Relaxed structures: Zn3Se2Te

A uniaxial stress strained Zn3Se2Te along [100]. Positive strain is tensile. Indices refer to the conventional cell of the ordered crystal (I-4m2). On the cubic axes of the simpler crystal in which Se and Te aren't told apart, [100] is of the type <110>. The atoms and the rest of the lattice relaxed, so that the only stress is the imposed one.

Zn3Se2Te (I-4m2), relaxed in HSE06 (VASP):
{"group": "I-4m2", "cell": {"a": 4.141, "c": 17.486}, "sites": [["Se", "4f", 0, 0.5, 0.0789], ["Te", "2d", 0, 0.5, 0.75], ["Zn", "2b", 0, 0, 0.5], ["Zn", "4e", 0, 0, 0.1582]]}

Zn3Se2Te (I-4m2), relaxed in LAK (VASP):
{"group": "I-4m2", "cell": {"a": 4.19, "c": 17.684}, "sites": [["Se", "4f", 0, 0.5, 0.0787], ["Te", "2d", 0, 0.5, 0.75], ["Zn", "2b", 0, 0, 0.5], ["Zn", "4e", 0, 0, 0.1582]]}

Zn3Se2Te (I-4m2), +1% uniaxial strain along [100], relaxed in HSE06 (VASP):
{"group": "Imm2", "cell": {"a": 4.141, "b": 4.183, "c": 17.38}, "sites": [["Se", "2b", 0, 0.5, 0.5786], ["Se", "2b", 0, 0.5, 0.9208], ["Te", "2b", 0, 0.5, 0.2497], ["Zn", "2a", 0, 0, 0.1585], ["Zn", "2a", 0, 0, 0.5002], ["Zn", "2a", 0, 0, 0.8421]]}

Zn3Se2Te (I-4m2), +1% uniaxial strain along [100], relaxed in PBEsol (VASP):
{"group": "Imm2", "cell": {"a": 4.098, "b": 4.139, "c": 17.179}, "sites": [["Se", "2a", 0, 0, 0.5786], ["Se", "2a", 0, 0, 0.9208], ["Te", "2a", 0, 0, 0.2497], ["Zn", "2b", 0, 0.5, 0.1584], ["Zn", "2b", 0, 0.5, 0.5003], ["Zn", "2b", 0, 0.5, 0.8422]]}

Zn3Se2Te (I-4m2), +1% uniaxial strain along [100], relaxed in r2SCAN (VASP):
{"group": "Imm2", "cell": {"a": 4.123, "b": 4.164, "c": 17.268}, "sites": [["Se", "2a", 0, 0, 0.5785], ["Se", "2a", 0, 0, 0.9209], ["Te", "2a", 0, 0, 0.2498], ["Zn", "2b", 0, 0.5, 0.1585], ["Zn", "2b", 0, 0.5, 0.5001], ["Zn", "2b", 0, 0.5, 0.8423]]}

Zn3Se2Te (I-4m2), +2% uniaxial strain along [100], relaxed in HSE06 (VASP):
{"group": "Imm2", "cell": {"a": 4.141, "b": 4.224, "c": 17.278}, "sites": [["Se", "2a", 0, 0, 0.5783], ["Se", "2a", 0, 0, 0.9206], ["Te", "2a", 0, 0, 0.2495], ["Zn", "2b", 0, 0.5, 0.1587], ["Zn", "2b", 0, 0.5, 0.5005], ["Zn", "2b", 0, 0.5, 0.8424]]}

Zn3Se2Te (I-4m2), +2% uniaxial strain along [100], relaxed in PBEsol (VASP):
{"group": "Imm2", "cell": {"a": 4.099, "b": 4.18, "c": 17.072}, "sites": [["Se", "2a", 0, 0, 0.5783], ["Se", "2a", 0, 0, 0.9206], ["Te", "2a", 0, 0, 0.2494], ["Zn", "2b", 0, 0.5, 0.1587], ["Zn", "2b", 0, 0.5, 0.5005], ["Zn", "2b", 0, 0.5, 0.8425]]}

Zn3Se2Te (I-4m2), +2% uniaxial strain along [100], relaxed in r2SCAN (VASP):
{"group": "Imm2", "cell": {"a": 4.125, "b": 4.205, "c": 17.159}, "sites": [["Se", "2a", 0, 0, 0.5782], ["Se", "2a", 0, 0, 0.9208], ["Te", "2a", 0, 0, 0.2494], ["Zn", "2b", 0, 0.5, 0.1586], ["Zn", "2b", 0, 0.5, 0.5005], ["Zn", "2b", 0, 0.5, 0.8425]]}

Zn3Se2Te (I-4m2), +3% uniaxial strain along [100], relaxed in HSE06 (VASP):
{"group": "Imm2", "cell": {"a": 4.141, "b": 4.266, "c": 17.177}, "sites": [["Se", "2a", 0, 0, 0.578], ["Se", "2a", 0, 0, 0.9205], ["Te", "2a", 0, 0, 0.2492], ["Zn", "2b", 0, 0.5, 0.1589], ["Zn", "2b", 0, 0.5, 0.5007], ["Zn", "2b", 0, 0.5, 0.8427]]}

Zn3Se2Te (I-4m2), +3% uniaxial strain along [100], relaxed in PBEsol (VASP):
{"group": "Imm2", "cell": {"a": 4.099, "b": 4.221, "c": 16.964}, "sites": [["Se", "2b", 0, 0.5, 0.5779], ["Se", "2b", 0, 0.5, 0.9204], ["Te", "2b", 0, 0.5, 0.2491], ["Zn", "2a", 0, 0, 0.1589], ["Zn", "2a", 0, 0, 0.5008], ["Zn", "2a", 0, 0, 0.8428]]}

Zn3Se2Te (I-4m2), +3% uniaxial strain along [100], relaxed in r2SCAN (VASP):
{"group": "Imm2", "cell": {"a": 4.125, "b": 4.246, "c": 17.056}, "sites": [["Se", "2b", 0, 0.5, 0.5778], ["Se", "2b", 0, 0.5, 0.9206], ["Te", "2b", 0, 0.5, 0.2492], ["Zn", "2a", 0, 0, 0.1587], ["Zn", "2a", 0, 0, 0.5007], ["Zn", "2a", 0, 0, 0.8429]]}

Zn3Se2Te (I-4m2), +3% uniaxial strain along [100], relaxed in LAK (VASP):
{"group": "Imm2", "cell": {"a": 4.185, "b": 4.316, "c": 17.393}, "sites": [["Se", "2a", 0, 0, 0.5778], ["Se", "2a", 0, 0, 0.9207], ["Te", "2a", 0, 0, 0.2491], ["Zn", "2b", 0, 0.5, 0.1587], ["Zn", "2b", 0, 0.5, 0.5009], ["Zn", "2b", 0, 0.5, 0.8428]]}

Zn3Se2Te (I-4m2), +3% uniaxial strain along [100], other dimensions held, relaxed in HSE06 (VASP):
{"group": "Imm2", "cell": {"a": 4.141, "b": 4.266, "c": 17.486}, "sites": [["Se", "2b", 0, 0.5, 0.5782], ["Se", "2b", 0, 0.5, 0.9204], ["Te", "2b", 0, 0.5, 0.2493], ["Zn", "2a", 0, 0, 0.159], ["Zn", "2a", 0, 0, 0.5006], ["Zn", "2a", 0, 0, 0.8425]]}

Zn3Se2Te (I-4m2), +3% uniaxial strain along [100], other dimensions held, relaxed in PBEsol (VASP):
{"group": "Imm2", "cell": {"a": 4.098, "b": 4.221, "c": 17.282}, "sites": [["Se", "2a", 0, 0, 0.5781], ["Se", "2a", 0, 0, 0.9203], ["Te", "2a", 0, 0, 0.2492], ["Zn", "2b", 0, 0.5, 0.159], ["Zn", "2b", 0, 0.5, 0.5007], ["Zn", "2b", 0, 0.5, 0.8426]]}

Zn3Se2Te (I-4m2), +3% uniaxial strain along [100], other dimensions held, relaxed in r2SCAN (VASP):
{"group": "Imm2", "cell": {"a": 4.123, "b": 4.246, "c": 17.374}, "sites": [["Se", "2a", 0, 0, 0.578], ["Se", "2a", 0, 0, 0.9204], ["Te", "2a", 0, 0, 0.2493], ["Zn", "2b", 0, 0.5, 0.1591], ["Zn", "2b", 0, 0.5, 0.5005], ["Zn", "2b", 0, 0.5, 0.8427]]}
